Relaxed structures from a DFT study of interstitial Mo in RuSi (P213)

They can include metastable forms and reference structures, such as a clean host or a free molecule. Learned potentials proposed many of the starting structures, and made any amorphous part.

A periodic cell (MoRu36Si36, charge +3, net moment 1 μB), relaxed in HSE06:
73
Lattice="0 -4.7051 -9.4102 -9.4102 0 4.7051 -4.7051 9.4102 0" pbc="T T T"
Ru -5.293 2.987 -7.659
Si -2.773 -2.745 -7.481
Si -4.888 0.855 -6.87
Si -5.128 5.147 -6.66
Si -5.109 -4.295 -6.634
Ru -7.734 -0.585 -6.561
Ru -2.967 -0.578 -6.479
Ru -7.625 4.128 -6.483
Si -5.642 -0.755 -5.619
Ru -6.445 -2.912 -5.253
Ru -1.792 -2.935 -5.253
Ru -6.491 1.735 -5.302
Ru -11.286 1.846 -5.314
Si -9.032 -1.915 -5.098
Si -9.087 2.832 -5.14
Si -4.287 2.788 -5.064
Si -3.993 -2.108 -4.869
Si -11.342 -0.399 -4.333
Si -1.945 -0.38 -4.258
Si -6.643 4.247 -4.3
Si -11.372 4.287 -4.294
Ru -8.835 -4.105 -4.15
Ru -9.035 0.654 -4.223
Ru -4.198 0.5 -4.103
Ru -8.809 5.184 -4.09
Ru -4.185 5.255 -4.109
Mo -7.01 -0.481 -3.855
Ru -9.999 -1.786 -2.888
Ru -10.003 2.933 -2.899
Ru -5.306 2.882 -2.92
Ru -5.314 7.625 -2.895
Ru -5.221 -1.917 -2.778
Si -7.503 1.925 -2.754
Si -12.131 1.996 -2.834
Si -7.518 -2.817 -2.665
Si -2.804 1.925 -2.738
Si -7.459 6.588 -2.676
Si -9.873 0.391 -1.901
Si -5.183 0.394 -1.912
Si -9.834 5.081 -1.86
Si -5.152 5.089 -1.929
Ru -12.371 4.142 -1.777
Ru -7.64 4.112 -1.757
Ru -2.957 4.132 -1.788
Ru -2.955 -0.575 -1.748
Ru -7.588 -0.569 -1.505
Ru -11.267 1.776 -0.577
Ru -1.812 1.798 -0.558
Ru -6.528 1.797 -0.532
Ru -11.237 6.439 -0.501
Ru -6.511 6.479 -0.541
Si -4.332 7.521 -0.459
Si -9.044 -1.967 -0.356
Si -9.064 2.77 -0.399
Si -4.318 2.76 -0.443
Si -9.036 7.461 -0.378
Si -11.409 4.273 0.427
Si -6.701 4.289 0.411
Si -6.694 9.034 0.402
Ru -4.116 5.319 0.484
Si -6.647 -0.336 0.574
Ru -8.925 0.589 0.592
Ru -4.167 0.597 0.597
Ru -8.886 5.265 0.582
Ru -5.293 2.967 1.74
Ru -10.059 2.917 1.772
Ru -9.995 7.631 1.802
Si -7.511 1.941 1.901
Si -12.222 6.686 1.916
Si -7.505 6.665 1.917
Si -9.938 5.125 2.742
Si -9.866 0.432 2.778
Ru -12.347 8.906 2.909

A periodic cell (MoRu36Si36, charge +2), relaxed in HSE06:
73
Lattice="0 -4.7051 -9.4102 -9.4102 0 4.7051 -4.7051 9.4102 0" pbc="T T T"
Ru -5.289 2.976 -7.663
Si -2.751 -2.727 -7.493
Si -4.92 0.814 -6.87
Si -5.123 5.131 -6.659
Si -5.109 -4.287 -6.627
Ru -7.72 -0.584 -6.575
Ru -2.953 -0.572 -6.48
Ru -7.616 4.134 -6.494
Si -5.667 -0.75 -5.547
Ru -1.778 -2.934 -5.271
Ru -6.497 1.735 -5.312
Ru -11.332 1.857 -5.327
Ru -6.452 -2.917 -5.24
Si -9.122 2.863 -5.176
Si -9.032 -1.91 -5.121
Si -4.288 2.775 -5.065
Si -3.986 -2.109 -4.899
Ru -9.042 0.695 -4.35
Si -11.343 -0.382 -4.349
Si -1.936 -0.376 -4.267
Si -6.644 4.245 -4.304
Si -11.382 4.279 -4.284
Ru -8.84 -4.1 -4.136
Ru -4.194 0.508 -4.101
Ru -8.81 5.188 -4.104
Ru -4.187 5.242 -4.109
Mo -7.103 -0.469 -3.815
Ru -9.967 -1.726 -2.918
Ru -9.992 2.918 -2.902
Ru -5.318 2.882 -2.925
Ru -5.319 7.622 -2.894
Ru -5.229 -1.922 -2.782
Si -7.522 1.909 -2.751
Si -12.127 1.967 -2.825
Si -7.518 -2.817 -2.65
Si -2.802 1.923 -2.735
Si -7.473 6.596 -2.677
Si -9.762 0.418 -1.912
Si -5.201 0.38 -1.905
Si -9.833 5.076 -1.873
Si -5.164 5.083 -1.931
Ru -12.365 4.122 -1.778
Ru -7.643 4.121 -1.767
Ru -2.968 4.121 -1.788
Ru -2.964 -0.571 -1.745
Ru -7.561 -0.621 -1.452
Ru -11.24 1.763 -0.581
Ru -6.524 1.827 -0.529
Ru -1.812 1.796 -0.55
Ru -11.228 6.408 -0.493
Ru -6.515 6.48 -0.543
Si -4.328 7.507 -0.457
Si -9.044 2.773 -0.383
Si -4.323 2.769 -0.425
Si -9.045 7.455 -0.385
Si -9.035 -1.979 -0.337
Si -11.413 4.251 0.43
Si -6.696 4.284 0.402
Si -6.696 9.027 0.401
Ru -4.129 5.302 0.487
Si -6.623 -0.297 0.594
Ru -8.913 0.593 0.624
Ru -4.167 0.607 0.604
Ru -8.883 5.264 0.579
Ru -10.053 2.917 1.782
Ru -5.294 2.977 1.769
Ru -9.994 7.632 1.803
Si -7.509 1.943 1.918
Si -12.23 6.693 1.903
Si -7.506 6.662 1.915
Si -9.933 5.139 2.738
Si -9.861 0.43 2.789
Ru -12.351 8.911 2.919

A periodic cell (MoRu36Si36, charge +4, net moment 2 μB), relaxed in DD-RSH-CAM:
73
Lattice="0 -4.7051 -9.4102 -9.4102 0 4.7051 -4.7051 9.4102 0" pbc="T T T"
Ru -5.237 2.914 -7.69
Si -2.82 -2.79 -7.485
Si -5.019 -4.426 -6.763
Si -5.12 0.388 -6.682
Si -5.223 5.034 -6.687
Ru -2.911 -0.575 -6.492
Ru -7.578 4.131 -6.545
Ru -7.577 -0.579 -6.404
Ru -6.276 -3.128 -5.444
Si -9.571 -1.629 -5.38
Ru -6.445 1.882 -5.362
Ru -1.786 -2.923 -5.292
Ru -11.167 1.776 -5.262
Si -4.234 -1.993 -5.131
Si -8.975 2.79 -5.119
Si -4.262 2.775 -5.117
Si -1.933 -0.428 -4.291
Si -11.329 4.239 -4.331
Si -6.607 4.288 -4.314
Ru -8.849 -4.065 -4.215
Mo -7.621 -1.847 -4.156
Si -11.431 -0.35 -4.221
Ru -4.119 0.557 -4.165
Ru -4.129 5.275 -4.152
Ru -8.844 0.579 -4.106
Ru -8.78 5.203 -4.14
Si -6.4 0.119 -4.02
Ru -10.019 -1.816 -2.929
Ru -5.332 -1.823 -2.944
Ru -9.985 2.91 -2.911
Ru -5.274 2.891 -2.919
Ru -5.287 7.591 -2.896
Si -12.182 1.922 -2.776
Si -2.795 1.924 -2.796
Si -7.473 6.593 -2.769
Si -7.539 2.008 -2.703
Si -7.841 -3.031 -2.17
Si -9.856 0.414 -1.913
Si -5.059 0.384 -1.868
Si -9.786 5.103 -1.948
Si -5.107 5.089 -1.949
Ru -7.64 -0.598 -1.753
Ru -2.919 -0.629 -1.827
Ru -12.325 4.111 -1.788
Ru -7.612 4.133 -1.766
Ru -2.902 4.123 -1.781
Ru -6.51 1.748 -0.567
Ru -1.888 1.689 -0.616
Ru -11.201 1.772 -0.578
Ru -6.485 6.464 -0.573
Si -4.307 2.735 -0.45
Ru -11.102 6.435 -0.492
Si -4.287 7.451 -0.46
Si -9.002 2.754 -0.42
Si -8.924 7.403 -0.425
Si -9.079 -1.855 -0.31
Si -6.634 -0.442 0.444
Si -11.353 4.253 0.419
Si -6.604 4.268 0.413
Si -6.654 8.911 0.357
Ru -4.139 0.498 0.508
Ru -8.847 0.56 0.576
Ru -8.784 5.218 0.582
Ru -4.149 5.274 0.551
Ru -5.218 2.893 1.726
Ru -10.007 2.887 1.757
Ru -9.936 7.548 1.775
Si -7.425 1.925 1.908
Si -7.423 6.638 1.865
Si -12.16 6.602 1.952
Si -9.797 5.184 2.703
Si -9.813 0.37 2.765
Ru -12.31 8.788 2.883

A periodic cell (MoRu36Si36, charge +3, net moment 1 μB), relaxed in DD-RSH-CAM:
73
Lattice="0 -4.7051 -9.4102 -9.4102 0 4.7051 -4.7051 9.4102 0" pbc="T T T"
Ru -5.285 2.985 -7.665
Si -2.775 -2.747 -7.479
Si -4.879 0.861 -6.874
Si -5.126 5.147 -6.662
Si -5.11 -4.291 -6.636
Ru -2.956 -0.572 -6.483
Ru -7.622 4.129 -6.485
Si -5.649 -0.753 -5.631
Ru -6.445 -2.911 -5.254
Ru -6.485 1.738 -5.296
Ru -11.285 1.854 -5.314
Ru -1.794 -2.937 -5.248
Si -9.027 -1.911 -5.103
Si -9.078 2.831 -5.13
Si -4.289 2.79 -5.07
Si -3.998 -2.102 -4.856
Si -11.342 -0.406 -4.328
Si -1.947 -0.383 -4.254
Si -6.642 4.24 -4.299
Si -11.37 4.285 -4.291
Ru -8.843 -4.104 -4.163
Ru -9.056 0.64 -4.211
Ru -4.203 0.489 -4.111
Ru -8.813 5.179 -4.09
Ru -4.191 5.255 -4.115
Mo -7.028 -0.487 -3.855
Ru -9.986 -1.802 -2.877
Ru -9.997 2.929 -2.888
Ru -5.298 2.875 -2.913
Ru -5.311 7.617 -2.892
Ru -5.222 -1.916 -2.763
Si -7.501 1.917 -2.756
Si -12.132 1.999 -2.835
Si -7.514 -2.821 -2.672
Si -2.806 1.921 -2.739
Si -7.462 6.587 -2.675
Si -9.882 0.394 -1.9
Si -5.182 0.395 -1.917
Si -9.837 5.084 -1.857
Si -5.155 5.088 -1.929
Ru -2.941 -0.564 -1.75
Ru -7.632 4.112 -1.756
Ru -2.948 4.138 -1.792
Ru -12.365 4.153 -1.782
Ru -7.587 -0.561 -1.504
Ru -11.277 1.781 -0.571
Ru -6.532 1.792 -0.526
Ru -1.817 1.808 -0.546
Si -4.317 2.76 -0.455
Ru -11.245 6.446 -0.492
Ru -6.517 6.482 -0.532
Si -4.334 7.531 -0.463
Si -9.045 -1.963 -0.359
Si -9.067 2.774 -0.402
Si -9.032 7.467 -0.378
Si -11.411 4.27 0.426
Si -6.7 4.285 0.418
Si -6.693 9.037 0.408
Ru -4.116 5.322 0.473
Si -6.646 -0.335 0.586
Ru -8.936 0.593 0.585
Ru -4.174 0.595 0.591
Ru -8.897 5.261 0.571
Ru -5.272 2.961 1.731
Ru -10.062 2.913 1.774
Ru -9.988 7.624 1.808
Si -7.505 1.939 1.897
Si -12.223 6.688 1.914
Si -7.502 6.661 1.919
Si -9.939 5.12 2.745
Si -9.872 0.434 2.781
Ru -7.736 4.121 2.833
Ru -12.341 8.915 2.901

A periodic cell (MoRu36Si36, charge +2), relaxed in DD-RSH-CAM:
73
Lattice="0 -4.7051 -9.4102 -9.4102 0 4.7051 -4.7051 9.4102 0" pbc="T T T"
Ru -5.288 2.981 -7.668
Si -2.768 -2.743 -7.479
Si -4.881 0.854 -6.874
Si -5.133 5.148 -6.665
Si -5.105 -4.287 -6.634
Ru -2.955 -0.578 -6.482
Ru -7.619 4.133 -6.488
Si -5.663 -0.749 -5.625
Ru -6.452 -2.905 -5.265
Ru -6.488 1.745 -5.301
Ru -11.29 1.859 -5.314
Ru -1.799 -2.941 -5.244
Si -9.021 -1.912 -5.103
Si -9.079 2.833 -5.136
Si -4.292 2.786 -5.068
Si -4.003 -2.094 -4.856
Si -11.335 -0.398 -4.329
Si -1.947 -0.383 -4.257
Si -6.646 4.236 -4.299
Si -11.372 4.292 -4.297
Ru -8.847 -4.112 -4.163
Ru -9.069 0.651 -4.215
Ru -4.203 0.488 -4.109
Ru -8.813 5.187 -4.086
Ru -4.19 5.251 -4.11
Mo -7.035 -0.488 -3.842
Ru -9.984 -1.804 -2.887
Ru -10.001 2.937 -2.894
Ru -5.301 2.875 -2.91
Ru -5.312 7.619 -2.894
Si -7.502 1.906 -2.753
Si -12.132 1.999 -2.834
Si -7.529 -2.816 -2.666
Ru -5.227 -1.914 -2.745
Si -2.808 1.921 -2.741
Si -7.461 6.589 -2.672
Si -9.871 0.385 -1.906
Si -5.182 0.394 -1.911
Si -9.837 5.085 -1.857
Si -5.153 5.086 -1.927
Ru -7.636 4.109 -1.762
Ru -2.947 4.141 -1.794
Ru -12.373 4.151 -1.78
Ru -2.935 -0.562 -1.748
Ru -7.573 -0.568 -1.483
Ru -11.271 1.774 -0.576
Ru -1.814 1.811 -0.554
Ru -6.529 1.8 -0.521
Si -4.314 2.763 -0.451
Ru -11.246 6.439 -0.49
Ru -6.518 6.476 -0.534
Si -4.334 7.525 -0.465
Si -9.046 -1.964 -0.357
Si -9.065 2.77 -0.403
Si -9.034 7.465 -0.383
Si -11.411 4.268 0.424
Si -6.702 4.279 0.414
Si -6.69 9.038 0.405
Ru -4.113 5.319 0.472
Si -6.636 -0.33 0.59
Ru -8.928 0.59 0.591
Ru -4.165 0.596 0.596
Ru -8.899 5.258 0.572
Ru -5.265 2.964 1.732
Ru -10.065 2.913 1.769
Ru -9.982 7.625 1.805
Si -7.5 1.943 1.895
Si -12.219 6.687 1.913
Si -7.503 6.663 1.914
Si -9.871 0.431 2.781
Ru -7.74 4.119 2.817
Si -9.931 5.122 2.755
Ru -12.341 8.911 2.898
